Relaxed structures: ZrTiSi4

In ZrTiSi4, one Zr atom in 4 was replaced by Sc, Hf or Ta. All runs used one cell of 24 atoms, in which the atoms and the lattice relaxed.

ZrTiSi4 (P21/m), relaxed in r2SCAN (VASP):
{"group": "P2_1/m", "cell": {"a": 7.206, "b": 3.616, "c": 7.367, "beta": 104.16}, "sites": [["Si", "2e", 0.1296, 0.25, 0.5027], ["Si", "2e", 0.2388, 0.75, 0.89], ["Si", "2e", 0.2932, 0.25, 0.1079], ["Si", "2e", 0.3788, 0.75, 0.503], ["Ti", "2e", 0.4471, 0.25, 0.785], ["Zr", "2e", 0.0525, 0.75, 0.2063]]}

Sc substituting for Zr in ZrTiSi4 (P21/m), 1 in 4, relaxed in PBE (VASP):
24
Lattice="0 -7.2368 0 7.351 0 0.0438 -1.8342 3.6184 7.0224" pbc="T T T"
Sc 1.397 -4.523 0.371
Zr 1.416 -0.905 0.377
Si 3.45 -6.321 0.93
Si 3.45 -2.725 0.93
Si 6.103 -4.523 1.71
Si 6.084 -0.905 1.712
Si 0.282 -2.717 2.059
Si 0.282 0.907 2.059
Si 2.987 -4.523 2.671
Si 3.003 -0.905 2.679
Ti 4.957 -2.716 3.176
Ti 4.957 0.907 3.176
Ti 0.55 -4.523 3.889
Ti 0.552 -0.905 3.887
Si 2.518 -2.714 4.384
Si 2.518 0.904 4.384
Si 5.251 -4.523 5.001
Si 5.26 -0.905 5.007
Si -0.56 -2.709 5.369
Si -0.56 0.9 5.369
Si 2.042 -0.905 6.137
Si 2.058 2.714 6.136
Zr 4.102 -2.714 6.691
Zr 4.102 0.904 6.691

Hf substituting for Zr in ZrTiSi4 (P21/m), 1 in 4, relaxed in PBE (VASP):
24
Lattice="0 -7.25 0 7.3395 0 0.0463 -1.8289 3.625 7.0031" pbc="T T T"
Hf 1.413 -4.531 0.376
Zr 1.413 -0.906 0.376
Si 3.448 -6.339 0.928
Si 3.448 -2.723 0.928
Si 6.082 -4.531 1.704
Si 6.079 -0.906 1.704
Si 0.281 -2.722 2.058
Si 0.281 0.91 2.058
Si 2.992 -4.531 2.671
Si 2.999 -0.906 2.676
Ti 4.95 -2.72 3.169
Ti 4.95 0.907 3.169
Ti 0.559 -4.531 3.882
Ti 0.56 -0.906 3.877
Si 2.511 -2.719 4.372
Si 2.511 0.906 4.372
Si 5.238 -4.531 4.991
Si 5.24 -0.906 4.993
Si -0.561 -2.715 5.35
Si -0.561 0.903 5.35
Si 2.048 -0.906 6.121
Si 2.056 2.719 6.119
Zr 4.095 -2.717 6.673
Zr 4.095 0.904 6.673

Ta substituting for Zr in ZrTiSi4 (P21/m), 1 in 4, relaxed in PBE (VASP):
24
Lattice="0 -7.249 0 7.2808 0 0.0398 -1.8202 3.6245 6.9663" pbc="T T T"
Ta 1.435 -4.531 0.386
Zr 1.394 -0.906 0.371
Si 3.405 -6.332 0.918
Si 3.405 -2.73 0.918
Si 6.021 -4.531 1.676
Si 6.041 -0.906 1.683
Si 0.306 -2.742 2.027
Si 0.306 0.93 2.027
Si 2.963 -4.531 2.648
Si 2.978 -0.906 2.66
Ti 4.913 -2.724 3.146
Ti 4.913 0.911 3.146
Ti 0.541 -0.906 3.844
Ti 0.541 -4.531 3.863
Si 2.475 -2.717 4.342
Si 2.475 0.905 4.342
Si 5.198 -4.531 4.971
Si 5.178 -0.906 4.968
Si -0.548 -2.696 5.351
Si -0.548 0.883 5.351
Si 2.005 -0.906 6.09
Si 2.026 2.718 6.08
Zr 4.052 -2.708 6.633
Zr 4.052 0.896 6.633

Ta substituting for Zr in ZrTiSi4 (P21/m), 1 in 4, relaxed in r2SCAN (VASP):
24
Lattice="0 -7.2255 0 7.2788 0 0.0488 -1.8109 3.6127 6.9299" pbc="T T T"
Ta 1.437 -4.516 0.386
Zr 1.396 -0.903 0.371
Si 3.401 -6.31 0.916
Si 3.401 -2.722 0.916
Si 6.042 -4.516 1.681
Si 6.06 -0.903 1.69
Si 0.296 -2.733 2.015
Si 0.296 0.927 2.015
Si 2.963 -4.516 2.636
Si 2.98 -0.903 2.651
Ti 4.913 -2.714 3.136
Ti 4.913 0.908 3.136
Ti 0.548 -4.516 3.844
Ti 0.547 -0.903 3.829
Si 2.479 -2.709 4.323
Si 2.479 0.902 4.323
Si 5.222 -4.516 4.955
Si 5.201 -0.903 4.955
Si -0.556 -2.687 5.32
Si -0.556 0.88 5.32
Si 2.01 -0.903 6.063
Si 2.033 2.71 6.052
Zr 4.056 -2.7 6.605
Zr 4.056 0.893 6.605
